Relaxed structures: PtAlSn

In PtAlSn, every Sn atom was replaced by Si, Ge or Pb. Each began in the structure of PtAlSn, and the atoms and the lattice relaxed within its symmetry.

PtAlSn (F-43m), relaxed in PBEsol+SOC (VASP):
{"group": "F-43m", "cell": {"a": 6.15}, "sites": [["Al", "4c", 0.25, 0.25, 0.25], ["Pt", "4a", 0, 0, 0], ["Sn", "4d", 0.25, 0.25, 0.75]]}

PtAlSn (F-43m), relaxed in OFR2 (VASP):
{"group": "F-43m", "cell": {"a": 6.147}, "sites": [["Al", "4c", 0.25, 0.25, 0.25], ["Pt", "4a", 0, 0, 0], ["Sn", "4d", 0.25, 0.25, 0.75]]}

PtAlSn (F-43m), relaxed in TPSS (VASP):
{"group": "F-43m", "cell": {"a": 6.186}, "sites": [["Al", "4c", 0.25, 0.25, 0.25], ["Pt", "4a", 0, 0, 0], ["Sn", "4d", 0.25, 0.25, 0.75]]}

PtAlSi (F-43m), relaxed in PBEsol+SOC (VASP):
{"group": "F-43m", "cell": {"a": 5.789}, "sites": [["Al", "4c", 0.25, 0.25, 0.25], ["Pt", "4a", 0, 0, 0], ["Si", "4d", 0.25, 0.25, 0.75]]}

PtAlSi (F-43m), relaxed in OFR2 (VASP):
{"group": "F-43m", "cell": {"a": 5.788}, "sites": [["Al", "4c", 0.25, 0.25, 0.25], ["Pt", "4a", 0, 0, 0], ["Si", "4d", 0.25, 0.25, 0.75]]}

PtAlSi (F-43m), relaxed in TPSS (VASP):
{"group": "F-43m", "cell": {"a": 5.817}, "sites": [["Al", "4c", 0.25, 0.25, 0.25], ["Pt", "4a", 0, 0, 0], ["Si", "4d", 0.25, 0.25, 0.75]]}

PtAlSi (F-43m), relaxed in HSE06 (our DFT code):
{"group": "F-43m", "cell": {"a": 5.794}, "sites": [["Al", "4c", 0.25, 0.25, 0.25], ["Pt", "4a", 0, 0, 0], ["Si", "4d", 0.25, 0.25, 0.75]]}

PtAlGe (F-43m), relaxed in PBEsol+SOC (VASP):
{"group": "F-43m", "cell": {"a": 5.915}, "sites": [["Al", "4c", 0.25, 0.25, 0.25], ["Ge", "4d", 0.25, 0.25, 0.75], ["Pt", "4a", 0, 0, 0]]}

PtAlGe (F-43m), relaxed in OFR2 (VASP):
{"group": "F-43m", "cell": {"a": 5.911}, "sites": [["Al", "4c", 0.25, 0.25, 0.25], ["Ge", "4d", 0.25, 0.25, 0.75], ["Pt", "4a", 0, 0, 0]]}

PtAlGe (F-43m), relaxed in TPSS (VASP):
{"group": "F-43m", "cell": {"a": 5.959}, "sites": [["Al", "4c", 0.25, 0.25, 0.25], ["Ge", "4d", 0.25, 0.25, 0.75], ["Pt", "4a", 0, 0, 0]]}

PtAlPb (F-43m), relaxed in PBEsol (our DFT code):
{"group": "F-43m", "cell": {"a": 6.312}, "sites": [["Al", "4c", 0.25, 0.25, 0.25], ["Pb", "4d", 0.25, 0.25, 0.75], ["Pt", "4a", 0, 0, 0]]}

PtAlPb (F-43m), relaxed in PBEsol+SOC (VASP):
{"group": "F-43m", "cell": {"a": 6.3}, "sites": [["Al", "4c", 0.25, 0.25, 0.25], ["Pb", "4d", 0.25, 0.25, 0.75], ["Pt", "4a", 0, 0, 0]]}

PtAlPb (F-43m), relaxed in OFR2 (VASP):
{"group": "F-43m", "cell": {"a": 6.308}, "sites": [["Al", "4c", 0.25, 0.25, 0.25], ["Pb", "4d", 0.25, 0.25, 0.75], ["Pt", "4a", 0, 0, 0]]}

PtAlPb (F-43m), relaxed in TPSS (VASP):
{"group": "F-43m", "cell": {"a": 6.353}, "sites": [["Al", "4c", 0.25, 0.25, 0.25], ["Pb", "4d", 0.25, 0.25, 0.75], ["Pt", "4a", 0, 0, 0]]}

PtAlPb (F-43m), relaxed in HSE06 (our DFT code):
{"group": "F-43m", "cell": {"a": 6.317}, "sites": [["Al", "4c", 0.25, 0.25, 0.25], ["Pb", "4d", 0.25, 0.25, 0.75], ["Pt", "4a", 0, 0, 0]]}

PtAlGe (F-43m), held on the lattice of PtAlSn, relaxed in r2SCAN (our DFT code):
{"group": "F-43m", "cell": {"a": 6.166}, "sites": [["Al", "4c", 0.25, 0.25, 0.25], ["Ge", "4d", 0.25, 0.25, 0.75], ["Pt", "4a", 0, 0, 0]]}

PtAlGe (F-43m), held on the lattice of PtAlSn, relaxed in PBEsol (our DFT code):
{"group": "F-43m", "cell": {"a": 6.155}, "sites": [["Al", "4c", 0.25, 0.25, 0.25], ["Ge", "4d", 0.25, 0.25, 0.75], ["Pt", "4a", 0, 0, 0]]}

PtAlGe (F-43m), held on the lattice of PtAlSn, relaxed in PBEsol+SOC (VASP):
{"group": "F-43m", "cell": {"a": 6.15}, "sites": [["Al", "4c", 0.25, 0.25, 0.25], ["Ge", "4d", 0.25, 0.25, 0.75], ["Pt", "4a", 0, 0, 0]]}

PtAlGe (F-43m), held on the lattice of PtAlSn, relaxed in OFR2 (VASP):
{"group": "F-43m", "cell": {"a": 6.147}, "sites": [["Al", "4c", 0.25, 0.25, 0.25], ["Ge", "4d", 0.25, 0.25, 0.75], ["Pt", "4a", 0, 0, 0]]}

PtAlGe (F-43m), held on the lattice of PtAlSn, relaxed in TPSS (VASP):
{"group": "F-43m", "cell": {"a": 6.186}, "sites": [["Al", "4c", 0.25, 0.25, 0.25], ["Ge", "4d", 0.25, 0.25, 0.75], ["Pt", "4a", 0, 0, 0]]}

PtAlGe (F-43m), held on the lattice of PtAlSn, relaxed in HSE06 (our DFT code):
{"group": "F-43m", "cell": {"a": 6.158}, "sites": [["Al", "4c", 0.25, 0.25, 0.25], ["Ge", "4d", 0.25, 0.25, 0.75], ["Pt", "4a", 0, 0, 0]]}
